Orthorhombic Sr2Zn4GaSnGe2 from first principles

Sr2Zn4GaSnGe2 was built from SrZn2GaGe (I4mm) by replacing 50% of the Ga by Al in an ordered pattern, then replacing Al by Sn.

Method
Structure relaxed by r2SCAN in our DFT code. Relaxed separately: PBEsol (our DFT code), the machine-learned potential PET-OMAD-S and OFR2 (VASP).

Computing times, on virtual CPUs of a shared AMD EPYC server
Method | k-points | One run
r2SCAN (our DFT code) | 6×5×6 | 1.9 min on 1 CPU
PBEsol (our DFT code) | 6×5×6 | 75 s on 1 CPU
r2SCAN+SOC (our DFT code) | 6×5×6 | 3 min on 2 CPUs
OFR2 (VASP) | 6×5×6 | not given
HSE06 (our DFT code) | 6×5×6 | 98 s on 6 CPUs
PET-OMAD-S | n/a | under 1 s on 1 CPU
One run is the wall time to compute the 10-atom cell from scratch, at fixed geometry with those k-points, plus any analysis of its bands, orbitals and charges, which differs between methods.

OFR2 is an orbital-free form of r2SCAN, made for metals, which takes the density's Laplacian in place of the kinetic energy density. The density of states is a broadened average over interpolated bands, and can be 20% or more from the value at the Fermi level itself.

Structure
The crystal is orthorhombic (Amm2). Its primitive cell in POSCAR format:
Sr2Zn4GaSnGe2
1.0
4.4082 4.4082 0
4.4189 -4.4189 0
2.2041 2.2041 -5.4336
Zn Sn Ga Ge Sr
4 1 1 2 2
Direct
0.983 0.2692 0.5044
0.5126 0.7308 0.5044
0.5126 0.2692 0.5044
0.983 0.7308 0.5044
0.3737 0 0.2526
0.8852 0.5 0.2295
0.1154 0.5 0.7692
0.6231 0 0.7539
0.0081 0 0.9837
0.4964 0.5 0.0071

Stability
At 0 K, r2SCAN finds no imaginary vibration at the zone centre, though PBEsol finds almost no stiffness against one strain.

Properties
Property | r2SCAN | PBEsol | PET-OMAD-S | OFR2
Formation energy (eV/atom) | −0.420 | −0.391 | −0.389 | n/a
Volume per atom (Å³) | 21.17 | 20.64 | 20.67 | 20.68
Density of states at E_F (states/eV per atom) | 0.19 | 0.20 | n/a | 0.20
Highest phonon at Γ (cm⁻¹) | 237 | 243 | 234 | n/a

It has no band gap in r2SCAN. It has none in HSE06 either.